Relaxed structures: RbBr

In RbBr, every Br atom was replaced by F, Cl or I. Each began in the structure of RbBr, and the atoms and the lattice relaxed within its symmetry.

RbBr (Fm-3m), relaxed in revPBE (our DFT code):
{"group": "Fm-3m", "cell": {"a": 7.217}, "sites": [["Br", "4b", 0, 0, 0.5], ["Rb", "4a", 0, 0, 0]]}

RbBr (Fm-3m), relaxed in PBEsol+D3 (SIESTA):
{"group": "Fm-3m", "cell": {"a": 6.854}, "sites": [["Br", "4b", 0, 0, 0.5], ["Rb", "4a", 0, 0, 0]]}

RbF (Fm-3m), relaxed in revPBE (our DFT code):
{"group": "Fm-3m", "cell": {"a": 5.89}, "sites": [["F", "4b", 0, 0, 0.5], ["Rb", "4a", 0, 0, 0]]}

RbCl (Fm-3m), relaxed in revPBE (our DFT code):
{"group": "Fm-3m", "cell": {"a": 6.881}, "sites": [["Cl", "4b", 0, 0, 0.5], ["Rb", "4a", 0, 0, 0]]}

RbI (Fm-3m), relaxed in PBE (VASP):
{"group": "Fm-3m", "cell": {"a": 7.492}, "sites": [["I", "4b", 0, 0, 0.5], ["Rb", "4a", 0, 0, 0]]}

RbI (Fm-3m), relaxed in revPBE (our DFT code):
{"group": "Fm-3m", "cell": {"a": 7.712}, "sites": [["I", "4b", 0, 0, 0.5], ["Rb", "4a", 0, 0, 0]]}

RbI (Fm-3m), relaxed in PBEsol+D3 (SIESTA):
{"group": "Fm-3m", "cell": {"a": 7.246}, "sites": [["I", "4b", 0, 0, 0.5], ["Rb", "4a", 0, 0, 0]]}

RbI (Fm-3m), held on the lattice of RbBr, relaxed in PBE (VASP):
{"group": "Fm-3m", "cell": {"a": 7.022}, "sites": [["I", "4b", 0, 0, 0.5], ["Rb", "4a", 0, 0, 0]]}

RbI (Fm-3m), held on the lattice of RbBr, relaxed in revPBE (our DFT code):
{"group": "Fm-3m", "cell": {"a": 7.217}, "sites": [["I", "4b", 0, 0, 0.5], ["Rb", "4a", 0, 0, 0]]}

RbI (Fm-3m), held on the lattice of RbBr, relaxed in r2SCAN (our DFT code):
{"group": "Fm-3m", "cell": {"a": 6.926}, "sites": [["I", "4b", 0, 0, 0.5], ["Rb", "4a", 0, 0, 0]]}

RbI (Fm-3m), held on the lattice of RbBr, relaxed in PBEsol+D3 (SIESTA):
{"group": "Fm-3m", "cell": {"a": 6.855}, "sites": [["I", "4b", 0, 0, 0.5], ["Rb", "4a", 0, 0, 0]]}
